Relaxed structures: MgZnSi2N4

One point defect at a time was put into MgZnSi2N4: Mg vacancy; Zn-on-Mg antisite; Si vacancy (site 1 of 2). The perfect cell has 32 atoms. Its lattice was held, and the atoms relaxed.

A neutral Mg vacancy in MgZnSi2N4 (Pc), 32-atom cell, spin-polarized, relaxed in PBEsol:
31
Lattice="-5.0126 5.2539 -0.0047 5.0126 5.2539 0.0047 5.0065 0 -6.344" pbc="T T T"
N 4.206 4.107 -5.7
N 4.248 9.423 -5.719
Mg 4.892 0.891 -5.562
Si 2.493 4.303 -5.55
Si 7.518 4.292 -5.548
N 2.014 5.992 -5.379
N 7.272 6.01 -5.383
N 2.005 8.626 -4.154
N 2.003 3.378 -4.142
Si 2.491 1.717 -3.955
Zn -0.009 3.449 -4.003
Zn 4.996 3.579 -3.977
Si 2.48 6.947 -3.979
N 4.233 1.658 -3.742
N 4.192 6.929 -3.69
N 1.741 1.044 -2.543
N 1.738 6.294 -2.541
Mg 2.468 4.365 -2.379
Si 0.01 6.178 -2.378
Si 5.025 6.196 -2.372
Mg 2.473 9.615 -2.39
N -0.45 4.505 -2.221
N 4.561 4.518 -2.2
N -0.559 7.189 -1.101
N -0.496 1.908 -1.007
Si 0.002 3.583 -0.792
Zn 2.458 6.997 -0.771
Si 0.005 8.801 -0.802
Zn -2.5 6.981 -0.748
N 1.736 3.633 -0.603
N 1.732 8.883 -0.612

A neutral Zn-on-Mg antisite in MgZnSi2N4 (Pc), 32-atom cell, relaxed in PBEsol:
32
Lattice="-5.0126 5.2539 -0.0047 5.0126 5.2539 0.0047 5.0065 0 -6.344" pbc="T T T"
N 4.245 4.225 -5.716
N 4.234 9.462 -5.712
Mg 4.945 0.891 -5.561
Si 2.494 4.316 -5.551
Zn 5.009 6.121 -5.554
Si 7.507 4.3 -5.549
N 2.013 5.997 -5.381
N 7.06 6.002 -5.378
N 2.015 3.378 -4.152
N 2.013 8.624 -4.154
Si 2.495 1.708 -3.962
Zn -0.016 3.491 -3.975
Zn 4.997 3.51 -3.956
Si 2.496 6.949 -3.984
N 4.232 1.625 -3.767
N 4.245 6.848 -3.816
N 1.734 1.054 -2.541
N 1.741 6.313 -2.545
Mg 2.46 4.374 -2.386
Si -0.001 6.201 -2.373
Si 5.007 6.197 -2.382
Mg 2.46 9.625 -2.389
N -0.454 4.508 -2.217
N 4.558 4.501 -2.195
N -0.498 1.892 -0.995
N -0.483 7.116 -0.947
Si -0.001 3.563 -0.802
Zn -2.518 6.997 -0.777
Zn 2.488 7.012 -0.788
Si -0.001 8.801 -0.78
N 1.735 3.631 -0.61
N 1.737 8.891 -0.606

A neutral Si vacancy (site 1 of 2) in MgZnSi2N4 (Pc), 32-atom cell, spin-polarized, relaxed in PBEsol:
31
Lattice="-5.0126 5.2539 -0.0047 5.0126 5.2539 0.0047 5.0065 0 -6.344" pbc="T T T"
N 4.281 9.473 -5.69
N 4.171 4.256 -5.552
Mg 5.01 6.087 -5.636
Mg 4.98 0.924 -5.519
Si 2.443 4.287 -5.526
Si 7.553 4.325 -5.51
N 2.038 5.994 -5.368
N 7.075 6.005 -5.358
N 1.957 3.353 -4.137
N 2.03 8.633 -4.138
Si 2.481 1.705 -3.952
Zn 5.021 3.533 -3.974
Si 2.52 6.962 -3.976
Zn -0.032 3.475 -3.941
N 4.223 1.69 -3.784
N 4.257 6.841 -3.821
N 1.731 1.023 -2.541
N -0.505 4.643 -2.462
N 1.743 6.366 -2.541
Mg 2.375 4.4 -2.408
Si 5.009 6.15 -2.414
Si 0.009 6.277 -2.396
Mg 2.499 9.601 -2.335
N 4.544 4.464 -2.229
N -0.58 1.606 -0.968
N -0.501 7.138 -0.975
Zn -2.575 7.008 -0.784
Zn 2.521 7.038 -0.767
Si -0.026 8.808 -0.792
N 1.981 3.631 -0.619
N 1.716 8.876 -0.596
